Crystal record: Rb2SeCl4Br2 (I4/mmm)

The starting structure is a calculated one from the Alexandria database (agm004566927).

How was it computed?
Structure relaxed by r2SCAN in our DFT code. Also run on that structure: the hybrid HSE06 (our DFT code). Relaxed separately: PBEsol (our DFT code) and the machine-learned potential PET-OMat-S+D3(BJ).

Computing times, on virtual CPUs of a shared Intel Xeon server
Method | k-points | One run
r2SCAN (our DFT code) | 5×5×5 | 1.8 min on 1 CPU
PBEsol (our DFT code) | 5×5×5 | 53 s on 1 CPU
r2SCAN+D4 (our DFT code) | 5×5×5 | 56 s on 1 CPU
HSE06 (our DFT code) | 3×3×3 | 88 s on 1 CPU
HSE12s (our DFT code) | 3×3×3 | 93 s on 1 CPU
PET-OMat-S+D3(BJ) | n/a | under 1 s on 1 CPU
One run is the wall time to compute the 9-atom cell from scratch, at fixed geometry with those k-points, plus any analysis of its bands, orbitals and charges, which differs between methods.

The formation energy's elemental references include the Br2 molecule.

Where are the atoms?
data_Rb2SeCl4Br2
_symmetry_space_group_name_H-M 'I4/mmm'
_symmetry_Int_Tables_number 139
_cell_length_a 7.294
_cell_length_b 7.294
_cell_length_c 10.213
_cell_angle_alpha 90
_cell_angle_beta 90
_cell_angle_gamma 90
loop_
_atom_site_label
_atom_site_fract_x
_atom_site_fract_y
_atom_site_fract_z
Cl1 0.2347 0.2347 0
Se1 0 0 0
Br1 0 0 0.2527
Rb1 0 0.5 0.25

Se has 2 Br at 2.58 and 4 Cl at 2.42 Å.

What is known of its stability?
At 0 K, r2SCAN finds no imaginary vibration at the zone centre.

What does the calculation predict?
Property | r2SCAN | HSE06 | PBEsol | PET-OMat-S+D3(BJ)
Band gap (eV) | 2.24 | 2.71 | 2.00 | n/a
Formation energy (eV/atom) | −1.273 | n/a | −1.178 | −1.375
Volume per atom (Å³) | 30.18 | n/a | 29.14 | 29.74
Mean static permittivity | 8.1 | n/a | 9.1 | n/a
Bulk modulus (GPa) | n/a | n/a | 13 | 14
Harmonic-mean electron mass (m_e) | 0.505 | n/a | 0.452 | n/a

In r2SCAN the gap is indirect; the valence edge is mainly Br p and Cl p; the conduction edge is mainly Se p and Br p. BLYP in the program VASP disagrees on the volume per atom, giving 35.00 Å³.